Relaxed structures: MgHgSeTe

Films of MgHgSeTe with (11-20) faces were cut to different thicknesses. Each has the bulk's composition, and bare surfaces. Indices refer to the conventional cell of the ordered crystal (P3m1). The in-plane lattice was held at the bulk's, and all atoms relaxed.

The (11-20) surface of MgHgSeTe (P3m1), 4.4 Å film, relaxed in PBEsol (VASP):
8
Lattice="7.2152 0 0 0 7.7041 0 0 0 15.224" pbc="T T F"
Te 6.211 3.797 6.141
Se 2.526 1.308 6.402
Hg 3.702 3.523 7.22
Mg 0.2 1.644 7.316
Mg 0.2 5.496 7.908
Hg 3.702 7.375 8.004
Se 2.526 5.16 8.822
Te 6.211 7.649 9.083

The (11-20) surface of MgHgSeTe (P3m1), 6.7 Å film, relaxed in PBEsol (VASP):
12
Lattice="7.2152 0 0 0 7.7041 0 0 0 17.448" pbc="T T F"
Te 6.32 4.097 6.26
Se 2.628 1.133 6.405
Mg 0.229 1.701 6.906
Hg 3.807 3.363 6.99
Te 6.181 0.055 8.724
Se 2.576 5.054 8.724
Mg 7.175 5.123 8.724
Hg 3.233 7.702 8.724
Mg 0.229 1.701 10.542
Hg 3.807 3.363 10.458
Se 2.628 1.133 11.043
Te 6.32 4.097 11.188

The (11-20) surface of MgHgSeTe (P3m1), 8.9 Å film, relaxed in PBEsol (VASP):
16
Lattice="7.2152 0 0 0 7.7041 0 0 0 19.672" pbc="T T F"
Te 6.328 3.996 6.142
Se 2.636 1.208 6.46
Mg 0.276 1.738 7.135
Hg 3.848 3.419 7.097
Mg 7.208 5.123 8.505
Hg 3.381 7.673 8.646
Se 2.581 5.09 8.747
Te 6.234 0 8.853
Te 6.234 3.852 10.819
Se 2.581 1.238 10.925
Hg 3.381 3.821 11.026
Mg 7.208 1.271 11.167
Mg 0.276 5.59 12.537
Hg 3.848 7.271 12.575
Se 2.636 5.061 13.212
Te 6.328 0.144 13.53
